Relaxed structures: CsZnInBr2Cl4

In CsZnInBr2Cl4, every Zn atom was replaced by Mg, Ca or Cd. Each began in the structure of CsZnInBr2Cl4, and the atoms and the lattice relaxed within its symmetry.

CsZnInBr2Cl4 (C2), relaxed in r2SCAN (our DFT code):
{"group": "C2", "cell": {"a": 6.717, "b": 11.197, "c": 8.025, "beta": 94.52}, "sites": [["Br", "4c", 0.2032, 0.8153, 0.7041], ["Cl", "4c", 0.1446, 0.4896, 0.6754], ["Cl", "4c", 0.1946, 0.18, 0.6682], ["Cs", "2a", 0, 0.0398, 0], ["In", "2b", 0, 0.6629, 0.5], ["Zn", "2b", 0, 0.3275, 0.5]]}

CsZnInBr2Cl4 (C2), relaxed in LDA+U (VASP):
{"group": "C2", "cell": {"a": 6.526, "b": 10.782, "c": 7.718, "beta": 94.98}, "sites": [["Br", "4c", 0.2101, 0.8187, 0.7107], ["Cl", "4c", 0.1515, 0.4852, 0.6763], ["Cl", "4c", 0.1894, 0.1796, 0.6702], ["Cs", "2a", 0, 0.0413, 0], ["In", "2b", 0, 0.6644, 0.5], ["Zn", "2b", 0, 0.3273, 0.5]]}

CsMgInBr2Cl4 (C2), relaxed in PBEsol (our DFT code):
{"group": "C2", "cell": {"a": 6.754, "b": 11.287, "c": 7.859, "beta": 94.1}, "sites": [["Br", "4c", 0.1997, 0.8138, 0.7082], ["Cl", "4c", 0.1402, 0.4928, 0.6817], ["Cl", "4c", 0.1981, 0.1802, 0.6744], ["Cs", "2a", 0, 0.0353, 0], ["In", "2b", 0, 0.663, 0.5], ["Mg", "2b", 0, 0.3282, 0.5]]}

CsMgInBr2Cl4 (C2), relaxed in LDA+U (VASP):
{"group": "C2", "cell": {"a": 6.645, "b": 11.012, "c": 7.688, "beta": 94.41}, "sites": [["Br", "4c", 0.2014, 0.8167, 0.7128], ["Cl", "4c", 0.1462, 0.4914, 0.6833], ["Cl", "4c", 0.1975, 0.1777, 0.6764], ["Cs", "2a", 0, 0.0371, 0], ["In", "2b", 0, 0.6639, 0.5], ["Mg", "2b", 0, 0.3274, 0.5]]}

CsMgInBr2Cl4 (C2), relaxed in TM (VASP):
{"group": "C2", "cell": {"a": 6.699, "b": 11.147, "c": 8.002, "beta": 94.9}, "sites": [["Br", "4c", 0.2009, 0.8167, 0.7065], ["Cl", "4c", 0.1519, 0.4906, 0.6764], ["Cl", "4c", 0.1976, 0.1758, 0.6704], ["Cs", "2a", 0, 0.044, 0], ["In", "2b", 0, 0.6629, 0.5], ["Mg", "2b", 0, 0.3268, 0.5]]}

CsCaInBr2Cl4 (C2), relaxed in PBEsol (our DFT code):
{"group": "C2", "cell": {"a": 7.052, "b": 11.921, "c": 7.688, "beta": 93.23}, "sites": [["Br", "4c", 0.1797, 0.809, 0.7153], ["Ca", "2b", 0, 0.3297, 0.5], ["Cl", "4c", 0.1314, 0.5056, 0.6938], ["Cl", "4c", 0.211, 0.175, 0.6824], ["Cs", "2a", 0, 0.0281, 0], ["In", "2b", 0, 0.663, 0.5]]}

CsCaInBr2Cl4 (C2), relaxed in LDA+U (VASP):
{"group": "C2", "cell": {"a": 6.969, "b": 11.599, "c": 7.452, "beta": 93.66}, "sites": [["Br", "4c", 0.1834, 0.8114, 0.7216], ["Ca", "2b", 0, 0.3279, 0.5], ["Cl", "4c", 0.134, 0.504, 0.6988], ["Cl", "4c", 0.2134, 0.174, 0.6882], ["Cs", "2a", 0, 0.0295, 0], ["In", "2b", 0, 0.6639, 0.5]]}

CsCdInBr2Cl4 (C2), relaxed in PBEsol (our DFT code):
{"group": "C2", "cell": {"a": 6.86, "b": 11.628, "c": 7.815, "beta": 93.19}, "sites": [["Br", "4c", 0.1912, 0.8118, 0.7085], ["Cd", "2b", 0, 0.3285, 0.5], ["Cl", "4c", 0.1383, 0.5006, 0.6869], ["Cl", "4c", 0.206, 0.1778, 0.6821], ["Cs", "2a", 0, 0.0288, 0], ["In", "2b", 0, 0.6623, 0.5]]}

CsCdInBr2Cl4 (C2), relaxed in LDA+U (VASP):
{"group": "C2", "cell": {"a": 6.773, "b": 11.349, "c": 7.621, "beta": 93.5}, "sites": [["Br", "4c", 0.1917, 0.8144, 0.7139], ["Cd", "2b", 0, 0.3274, 0.5], ["Cl", "4c", 0.1426, 0.4998, 0.6901], ["Cl", "4c", 0.2063, 0.1755, 0.6853], ["Cs", "2a", 0, 0.03, 0], ["In", "2b", 0, 0.6633, 0.5]]}

CsCdInBr2Cl4 (C2), relaxed in TM (VASP):
{"group": "C2", "cell": {"a": 6.83, "b": 11.494, "c": 7.976, "beta": 93.84}, "sites": [["Br", "4c", 0.1891, 0.8153, 0.7065], ["Cd", "2b", 0, 0.327, 0.5], ["Cl", "4c", 0.1488, 0.4999, 0.6829], ["Cl", "4c", 0.2062, 0.1723, 0.6784], ["Cs", "2a", 0, 0.0357, 0], ["In", "2b", 0, 0.6624, 0.5]]}

CsCdInBr2Cl4 (C2), held on the lattice of CsZnInBr2Cl4, relaxed in r2SCAN (our DFT code):
{"group": "C2", "cell": {"a": 6.716, "b": 11.197, "c": 8.023, "beta": 94.51}, "sites": [["Br", "4c", 0.191, 0.8177, 0.7095], ["Cd", "2b", 0, 0.3254, 0.5], ["Cl", "4c", 0.1559, 0.4985, 0.6823], ["Cl", "4c", 0.2075, 0.1694, 0.679], ["Cs", "2a", 0, 0.0402, 0], ["In", "2b", 0, 0.6633, 0.5]]}

CsCdInBr2Cl4 (C2), held on the lattice of CsZnInBr2Cl4, relaxed in PBEsol (our DFT code):
{"group": "C2", "cell": {"a": 6.671, "b": 11.155, "c": 7.884, "beta": 94.19}, "sites": [["Br", "4c", 0.1916, 0.8177, 0.7112], ["Cd", "2b", 0, 0.3259, 0.5], ["Cl", "4c", 0.1537, 0.4987, 0.6854], ["Cl", "4c", 0.2059, 0.1708, 0.6824], ["Cs", "2a", 0, 0.0361, 0], ["In", "2b", 0, 0.6635, 0.5]]}

CsCdInBr2Cl4 (C2), held on the lattice of CsZnInBr2Cl4, relaxed in LDA+U (VASP):
{"group": "C2", "cell": {"a": 6.526, "b": 10.782, "c": 7.718, "beta": 94.98}, "sites": [["Br", "4c", 0.1945, 0.821, 0.7194], ["Cd", "2b", 0, 0.3233, 0.5], ["Cl", "4c", 0.1659, 0.4969, 0.6853], ["Cl", "4c", 0.2086, 0.1662, 0.6861], ["Cs", "2a", 0, 0.0432, 0], ["In", "2b", 0, 0.6653, 0.5]]}

CsCdInBr2Cl4 (C2), held on the lattice of CsZnInBr2Cl4, relaxed in TM (VASP):
{"group": "C2", "cell": {"a": 6.629, "b": 11.061, "c": 8.002, "beta": 94.77}, "sites": [["Br", "4c", 0.1911, 0.8197, 0.7123], ["Cd", "2b", 0, 0.3245, 0.5], ["Cl", "4c", 0.1656, 0.4978, 0.6807], ["Cl", "4c", 0.2069, 0.1659, 0.6804], ["Cs", "2a", 0, 0.0448, 0], ["In", "2b", 0, 0.664, 0.5]]}
